Relaxed structures: ScTi2Al4

One point defect at a time was put into ScTi2Al4: Ti-on-Sc antisite; Al-on-Ti antisite; H interstitial. The perfect cell has 28 atoms. Its lattice was held, and the atoms relaxed.

A neutral Ti-on-Sc antisite in ScTi2Al4 (I4/mmm), 28-atom cell, relaxed in r2SCAN:
{"group": "I4/mmm", "cell": {"a": 9.519, "c": 10.778}, "sites": [["Al", "8i", 0, 0.295, 0], ["Al", "8j", 0, 0.3048, 0.5], ["Al", "16n", 0, 0.1966, 0.2475], ["Sc", "2b", 0, 0, 0.5], ["Sc", "4d", 0, 0.5, 0.25], ["Ti", "2a", 0, 0, 0], ["Ti", "16m", 0.2497, 0.2497, 0.3747]]}

A neutral Ti-on-Sc antisite in ScTi2Al4 (I4/mmm), 28-atom cell, relaxed in PBEsol:
{"group": "I4/mmm", "cell": {"a": 9.477, "c": 10.713}, "sites": [["Al", "8i", 0, 0.2939, 0], ["Al", "8j", 0, 0.304, 0.5], ["Al", "16n", 0, 0.1975, 0.248], ["Sc", "2b", 0, 0, 0.5], ["Sc", "4d", 0, 0.5, 0.25], ["Ti", "2a", 0, 0, 0], ["Ti", "16m", 0.2498, 0.2498, 0.3747]]}

A neutral Al-on-Ti antisite in ScTi2Al4 (I4/mmm), 28-atom cell, relaxed in r2SCAN:
{"group": "I-42m", "cell": {"a": 9.519, "c": 10.778}, "sites": [["Al", "2b", 0, 0, 0.5], ["Al", "16j", 0.0526, 0.2492, 0.8753], ["Al", "16j", 0.0535, 0.2514, 0.3748], ["Sc", "8i", 0.2474, 0.2474, 0.1286], ["Ti", "2a", 0, 0, 0], ["Ti", "4c", 0, 0.5, 0], ["Ti", "4d", 0, 0.5, 0.25], ["Ti", "4e", 0, 0, 0.2508]]}

A neutral Al-on-Ti antisite in ScTi2Al4 (I4/mmm), 28-atom cell, relaxed in PBEsol:
{"group": "I-42m", "cell": {"a": 9.477, "c": 10.713}, "sites": [["Al", "2b", 0, 0, 0.5], ["Al", "16j", 0.0517, 0.2491, 0.8754], ["Al", "16j", 0.0528, 0.2516, 0.3742], ["Sc", "8i", 0.2474, 0.2474, 0.1287], ["Ti", "2a", 0, 0, 0], ["Ti", "4c", 0, 0.5, 0], ["Ti", "4d", 0, 0.5, 0.25], ["Ti", "4e", 0, 0, 0.2505]]}

A neutral H interstitial in ScTi2Al4 (I4/mmm), 28-atom cell, relaxed in r2SCAN:
{"group": "Fmm2", "cell": {"a": 10.778, "b": 13.461, "c": 13.461}, "sites": [["Al", "8c", 0, 0.1487, 0.8548], ["Al", "8c", 0, 0.1505, 0.1555], ["Al", "8c", 0, 0.1514, 0.6568], ["Al", "8c", 0, 0.156, 0.3526], ["Al", "16e", 0.2492, 0.099, 0.9064], ["Al", "16e", 0.2496, 0.099, 0.1044], ["H", "4a", 0, 0, 0.3534], ["Sc", "4a", 0, 0, 0.0057], ["Sc", "4a", 0, 0, 0.5065], ["Sc", "8b", 0.25, 0.25, 0.2553], ["Ti", "8d", 0.125, 0, 0.2559], ["Ti", "8d", 0.125, 0, 0.7547], ["Ti", "16e", 0.1249, 0.2497, 0.505]]}

A neutral H interstitial in ScTi2Al4 (I4/mmm), 28-atom cell, relaxed in PBEsol:
{"group": "Fmm2", "cell": {"a": 10.713, "b": 13.403, "c": 13.403}, "sites": [["Al", "8c", 0, 0.1481, 0.8552], ["Al", "8c", 0, 0.15, 0.1551], ["Al", "8c", 0, 0.151, 0.6564], ["Al", "8c", 0, 0.1558, 0.353], ["Al", "16e", 0.2495, 0.0994, 0.9059], ["Al", "16e", 0.2498, 0.0995, 0.1048], ["H", "4a", 0, 0, 0.3539], ["Sc", "4a", 0, 0, 0.0057], ["Sc", "4a", 0, 0, 0.5063], ["Sc", "8b", 0.25, 0.25, 0.2553], ["Ti", "8d", 0.125, 0, 0.7547], ["Ti", "8d", 0.1253, 0, 0.2559], ["Ti", "16e", 0.1249, 0.2498, 0.505]]}
